Relaxed structures: AlInO3

In AlInO3, every In atom was replaced by Ga, La or Bi. Each began in the structure of AlInO3, and the atoms and the lattice relaxed within its symmetry.

AlLaO3 (R-3c), held on the lattice of AlInO3, relaxed in PBEsol (VASP):
{"group": "R-3c", "cell": {"a": 5.15, "c": 13.337}, "sites": [["Al", "6b", 0, 0, 0], ["La", "6a", 0, 0, 0.25], ["O", "18e", 0, 0.4957, 0.25]]}
